Monoclinic SrCaCr2O8 from first principles

SrCaCr2O8 was modelled from BaCrO4 (Pnma) by replacing Ba by Ca, then replacing 50% of the Ca by Sr in an ordered pattern.

Structure relaxed by HSE06 in the program VASP. Also run on that structure: local-orbital LDA+U (SIESTA; U = 3 eV on Cr 3d). Relaxed separately: r2SCAN (VASP).

Computing times, on virtual CPUs of a shared Intel Xeon server
Method | k-points | One run
HSE06 (VASP) | 3×3×3 | not given
r2SCAN (VASP) | 6×6×6 | not given
LDA+U (SIESTA) | 6×6×6 | 2.1 min on 4 CPUs
SCAN (VASP) | 6×6×6 | not given
MVS (VASP) | 6×6×6 | not given
DD-PBE0 (VASP) | 3×3×3 | not given
One run is the wall time to compute the 12-atom cell from scratch, at fixed geometry with those k-points, plus any analysis of its bands, orbitals and charges, which differs between methods. One run of DD-PBE0 (VASP) leaves out the run for its permittivity. Semilocal runs correct the energies, forces and stresses of HSE06 (VASP) for a coarse k-mesh, and a single run's time leaves them out.

The properties listed below are for a state with no moment on Cr. The HSE06 k-mesh is coarse, which can put its gap about 0.05 eV off.

Property | HSE06 | r2SCAN | LDA+U
Band gap (eV) | 4.22 | 2.75 | 2.87
Formation energy (eV/atom) | −2.173 | −2.433 | n/a
Volume per atom (Å³) | 14.79 | 14.37 | n/a
Harmonic-mean hole mass (m_e) | n/a | 2.82 | n/a

In HSE06 the gap is nearly direct; the conduction edge is mainly Cr d and O p. The hybrid DD-PBE0 in the program VASP disagrees on the band gap, giving 5.45 eV.

At 0 K, the machine-learned potential CHGNet 0.3.0 finds almost no stiffness against one strain.

The crystal is monoclinic (C2/m). Its primitive cell in extended XYZ format, in Å:
12
Lattice="4.1556 -2.8498 -4.0881 -3.8065 2.8498 -3.7501 3.8065 2.8498 3.7501" pbc="T T T"
O 1.394 1.425 -3.596
O 2.762 1.425 -0.492
O -1.254 1.425 -3.435
O 5.41 1.425 -0.653
O 0.204 0.05 -1.692
O 3.952 2.8 -2.396
O 0.204 2.8 -1.692
O 3.952 0.05 -2.396
Cr 0.136 1.425 -2.597
Cr 4.02 1.425 -1.491
Sr 1.903 1.425 1.875
Ca 2.078 -1.425 -2.044

Sr has 6 O at 2.52 to 2.58 Å; Ca has 6 O at 2.41 Å; Cr has 4 O at 1.61 to 1.65 Å.